Relaxed structures: NbPtSi

The amount of Co in NbPtSi was varied, by putting it in place of one Pt atom in cells of 24 and 12 atoms. In each cell the atoms and the lattice relaxed.

NbPtSi (Pnma), relaxed in r2SCAN+SOC:
{"group": "Pnma", "cell": {"a": 6.46, "b": 3.818, "c": 7.377}, "sites": [["Nb", "4c", 0.0268, 0.25, 0.836], ["Pt", "4c", 0.1514, 0.25, 0.4345], ["Si", "4c", 0.23, 0.75, 0.6263]]}

Co substituting for Pt in NbPtSi (Pnma), 12.5% Co, relaxed in r2SCAN:
24
Lattice="-6.4424 3.7905 -0.0125 6.4424 3.7905 0.0125 -0.0146 3.7905 -7.3406" pbc="T T T"
Co -2.334 8.529 -6.932
Pt 4.199 8.529 -6.862
Si 1.749 4.738 -6.407
Si 1.742 8.529 -6.405
Nb -0.212 6.689 -6.135
Nb -0.212 10.368 -6.135
Nb 3.063 6.586 -4.898
Nb -3.379 6.681 -4.911
Si -1.512 8.529 -4.733
Si -1.507 4.738 -4.588
Pt 0.937 4.738 -4.151
Pt 0.99 8.529 -4.131
Pt -0.986 2.815 -3.182
Pt -0.986 6.662 -3.182
Si 1.488 2.848 -2.735
Si 1.488 6.628 -2.735
Nb 3.398 4.738 -2.469
Nb -3.044 4.738 -2.428
Nb 0.17 0.948 -1.201
Nb 0.162 4.738 -1.192
Si -1.747 2.916 -0.879
Si -1.747 6.56 -0.879
Pt 2.274 2.826 -0.452
Pt -4.168 2.86 -0.465

Co substituting for Pt in NbPtSi (Pnma), 12.5% Co, relaxed in PBEsol:
24
Lattice="-6.3872 3.786 -0.011 6.3872 3.786 0.011 -0.0128 3.786 -7.3096" pbc="T T T"
Co -2.302 8.519 -6.896
Pt 4.162 8.519 -6.843
Si 1.736 4.733 -6.38
Si 1.712 8.519 -6.38
Nb -0.205 6.665 -6.095
Nb -0.205 10.372 -6.095
Nb 3.031 6.589 -4.891
Nb -3.356 6.662 -4.902
Si -1.513 8.519 -4.711
Si -1.503 4.733 -4.568
Pt 0.936 4.733 -4.124
Pt 0.972 8.519 -4.11
Pt -0.977 2.813 -3.176
Pt -0.977 6.652 -3.176
Si 1.487 2.844 -2.726
Si 1.487 6.621 -2.726
Nb -3.017 4.733 -2.407
Nb 3.377 4.733 -2.444
Nb 0.169 0.947 -1.207
Nb 0.162 4.733 -1.201
Si -1.721 2.915 -0.873
Si -1.721 6.55 -0.873
Pt -4.136 2.855 -0.461
Pt 2.251 2.824 -0.45

Co substituting for Pt in NbPtSi (Pnma), 12.5% Co, relaxed in r2SCAN+SOC:
24
Lattice="-6.4388 3.7888 -0.0118 6.4388 3.7888 0.0118 -0.0137 3.7888 -7.3336" pbc="T T T"
Co -2.334 8.525 -6.927
Pt 4.198 8.525 -6.854
Si 1.747 4.736 -6.401
Si 1.743 8.525 -6.4
Nb -0.21 6.688 -6.128
Nb -0.21 10.362 -6.128
Nb 3.06 6.58 -4.894
Nb -3.379 6.681 -4.906
Si -1.51 8.525 -4.728
Si -1.508 4.736 -4.584
Pt 0.934 4.736 -4.143
Pt 0.993 8.525 -4.127
Pt -0.985 2.814 -3.181
Pt -0.985 6.658 -3.181
Si 1.487 2.846 -2.731
Si 1.487 6.626 -2.731
Nb 3.399 4.736 -2.466
Nb -3.041 4.736 -2.425
Nb 0.169 0.947 -1.201
Nb 0.161 4.736 -1.193
Si -1.746 2.914 -0.879
Si -1.746 6.558 -0.879
Pt 2.273 2.824 -0.452
Pt -4.165 2.859 -0.463

Co substituting for Pt in NbPtSi (Pnma), 12.5% Co, relaxed in HSE06:
24
Lattice="-6.4367 3.7661 -0.0133 6.4367 3.7661 0.0133 -0.0154 3.7661 -7.3157" pbc="T T T"
Co -2.36 8.474 -6.931
Pt 4.199 8.474 -6.848
Si 1.728 4.708 -6.382
Si 1.742 8.474 -6.373
Nb -0.219 6.665 -6.123
Nb -0.219 10.283 -6.123
Nb 3.059 6.538 -4.867
Nb -3.378 6.643 -4.88
Si -1.514 8.474 -4.736
Si -1.508 4.708 -4.581
Pt 0.927 4.708 -4.133
Pt 0.997 8.474 -4.106
Pt -0.984 2.793 -3.177
Pt -0.984 6.623 -3.177
Si 1.488 2.831 -2.712
Si 1.488 6.584 -2.712
Nb 3.394 4.708 -2.475
Nb -3.035 4.708 -2.429
Nb 0.177 0.942 -1.193
Nb 0.167 4.708 -1.181
Si -1.74 2.902 -0.883
Si -1.74 6.513 -0.883
Pt -4.152 2.842 -0.449
Pt 2.285 2.807 -0.436

Co substituting for Pt in NbPtSi (Pnma), 25% Co, relaxed in r2SCAN:
12
Lattice="0 -3.7589 0 -6.4154 0 -0.0213 -0.0248 0 -7.3039" pbc="T T T"
Co -2.317 -2.819 -6.897
Si -4.66 -2.819 -6.389
Nb -0.233 -0.94 -6.102
Nb -3.355 -0.94 -4.923
Si -1.524 -2.819 -4.699
Pt -5.465 -2.819 -4.129
Pt -0.986 -0.94 -3.166
Si -4.926 -0.94 -2.736
Nb -3.014 -2.819 -2.426
Nb -6.276 -2.819 -1.196
Si -1.751 -0.94 -0.83
Pt -4.133 -0.94 -0.459

Co substituting for Pt in NbPtSi (Pnma), 25% Co, relaxed in PBEsol:
12
Lattice="0 -3.7544 0 -6.3649 0 -0.0205 -0.0238 0 -7.2732" pbc="T T T"
Co -2.29 -2.816 -6.868
Si -4.628 -2.816 -6.362
Nb -0.224 -0.939 -6.063
Nb -3.336 -0.939 -4.91
Si -1.524 -2.816 -4.679
Pt -5.425 -2.816 -4.105
Pt -0.979 -0.939 -3.16
Si -4.878 -0.939 -2.726
Nb -2.988 -2.816 -2.405
Nb -6.225 -2.816 -1.202
Si -1.728 -0.939 -0.825
Pt -4.107 -0.939 -0.456

Co substituting for Pt in NbPtSi (Pnma), 25% Co, relaxed in r2SCAN+SOC:
12
Lattice="0 -3.7583 0 -6.4111 0 -0.0196 -0.0229 0 -7.2984" pbc="T T T"
Co -2.315 -2.819 -6.89
Si -4.656 -2.819 -6.384
Nb -0.228 -0.94 -6.095
Nb -3.353 -0.94 -4.918
Si -1.522 -2.819 -4.695
Pt -5.459 -2.819 -4.124
Pt -0.985 -0.94 -3.165
Si -4.922 -0.94 -2.732
Nb -3.011 -2.819 -2.423
Nb -6.273 -2.819 -1.196
Si -1.749 -0.94 -0.828
Pt -4.13 -0.94 -0.459

Co substituting for Pt in NbPtSi (Pnma), 25% Co, relaxed in HSE06:
12
Lattice="0 -3.7376 0 -6.4033 0 -0.0196 -0.0229 0 -7.278" pbc="T T T"
Co -2.33 -2.803 -6.886
Si -4.658 -2.803 -6.362
Nb -0.233 -0.934 -6.089
Nb -3.353 -0.934 -4.89
Si -1.524 -2.803 -4.696
Pt -5.454 -2.803 -4.106
Pt -0.983 -0.934 -3.16
Si -4.914 -0.934 -2.713
Nb -3.005 -2.803 -2.425
Nb -6.258 -2.803 -1.186
Si -1.739 -0.934 -0.828
Pt -4.107 -0.934 -0.444
